ZrNiGeSi (Pmn21)

This crystal was derived from HfNiGeSi (Pmn21; itself made from NiSi by substitution) by replacing Hf by Zr.

Method
PBEsol: plane-wave DFT (VASP), gave the structure
PET-OMat-S: machine-learned potential, relaxed for itself

Computing times, on virtual CPUs of a shared server
Method | k-points | One run
PBEsol (VASP) | 10×7×7 | 2.9 min on 2 CPUs
LAK (VASP) | 10×7×7 | 6.9 min on 4 CPUs
PET-OMat-S | n/a | under 1 s on 1 CPU
One run is the wall time to compute the 8-atom cell from scratch, at fixed geometry with those k-points, plus any analysis of its bands, orbitals and charges, which differs between methods.

The density of states is a broadened average over interpolated bands, and can be 20% or more from the value at the Fermi level itself. The properties listed below are for a state with no moment on Ni.

Structure
The crystal is orthorhombic (Pmn21). Its primitive cell in extended XYZ format, in Å:
8
Lattice="0 3.8974 0 0 0 5.7397 5.3128 0 0" pbc="T T T"
Si 1.971 0 5.066
Si 4.627 1.949 0.674
Ni 1.804 1.949 0.592
Ni 4.46 0 5.148
Ge 3.438 1.949 4.1
Ge 0.782 0 1.64
Zr 3.413 0 2.194
Zr 0.756 1.949 3.546

Properties
Property | PBEsol | PET-OMat-S
Formation energy (eV/atom) | −0.598 | −0.504
Volume per atom (Å³) | 14.86 | 15.57
Bulk modulus (GPa) | n/a | 101
Density of states at E_F (states/eV per atom) | 0.29 | n/a

It has no band gap in PBEsol, and the states at the Fermi level are mainly Zr d and Ni d.

Stability
At 0 K, PET-OMat-S finds a vibration that is very soft or unstable.